Orthorhombic FeMnPt3Ni4 from first principles

This crystal was built from FePt4Ni4 (I4/mmm) by replacing 25% of the Pt by Mn in an ordered pattern.

Method
We optimised the atoms and lattice with plane-wave PBEsol, keeping the symmetry. For comparison we relaxed it with the hybrid HSE06 and the machine-learned potential MACE-MPA-0.

Computing times, on virtual CPUs of a shared AMD EPYC server
Method | k-points | One run
PBEsol | 9×9×9 | 2.1 min on 2 CPUs
HSE06 | 9×9×9 | 5 min on 16 CPUs
MACE-MPA-0 | n/a | under 1 s on 1 CPU
PBEsol+DMFT (w2dynamics) | 10×10×10 | not given
One run is the wall time to compute the 9-atom cell from scratch, at fixed geometry with those k-points, plus any analysis of its bands, orbitals and charges, which differs between methods. DMFT's k-points and times are for primitive cells, which can have fewer atoms, and one run covers its bands and all the iterations of its loop.

The formation energy's elemental references include antiferromagnetic fcc Mn. HSE06 tends to make a metal's bands too wide and its moments too large, so a GGA is often nearer to measurement. The density of states is a broadened average over interpolated bands, and can be 20% or more from the value at the Fermi level itself. Bulk FeMnPt3Ni4 was computed with parallel spins. At its relaxed geometry under PBEsol, the lower of two antiparallel starts ends within 15 meV per magnetic atom, so the true order is left open.

Properties
Property | PBEsol | HSE06 | MACE-MPA-0
Formation energy (eV/atom) | −0.136 | n/a | −0.152
Spin moment per atom (μB) | 0.96 | 1.33 | n/a
Volume per atom (Å³) | 12.37 | n/a | 13.05
Bulk modulus (GPa) | 219 | n/a | 198
Density of states within 0.4 eV of E_F (states/eV per atom) | 1.18 | 0.32 | n/a
Shear modulus (GPa) | 98 | n/a | 86
Debye temperature from elasticity (K) | 382 | n/a | 362

It has no band gap in PBEsol, and the states at the Fermi level are mainly Ni d and Pt d. It has none in HSE06 either. Dynamical mean-field theory (PBEsol+DMFT in w2dynamics; U = 6.6 eV and J = 0.82 eV on Fe d; U = 6 eV and J = 0.76 eV on Mn d; U = 8.5 eV and J = 0.93 eV on Ni d) describes the paramagnet at 600 K. Such results depend on U and J. The paramagnet is a bad metal, in which d electrons of Fe and Mn scatter too strongly to form quasiparticles, so it has no mass enhancement. It has unscreened d moments of up to 3.6 μB.

Stability
At 0 K, PBEsol finds no imaginary vibration at the zone centre. Its PBEsol energy of mixing from FePt4Ni4 and FeMn4Ni4 in the I4/mmm structure is −34 meV/atom.

Structure
Orthorhombic, Imm2 (No. 44), with a = 3.654 Å, b = 7.815 Å, c = 7.794 Å
Fe 2a (0, 0, 0.999)
Ni 4d (0, 0.336, 0.663), 4d (0, 0.342, 0.336)
Mn 2a (0, 0, 0.670)
Pt 2a (0, 0, 0.322), 4d (0, 0.323, 0.005)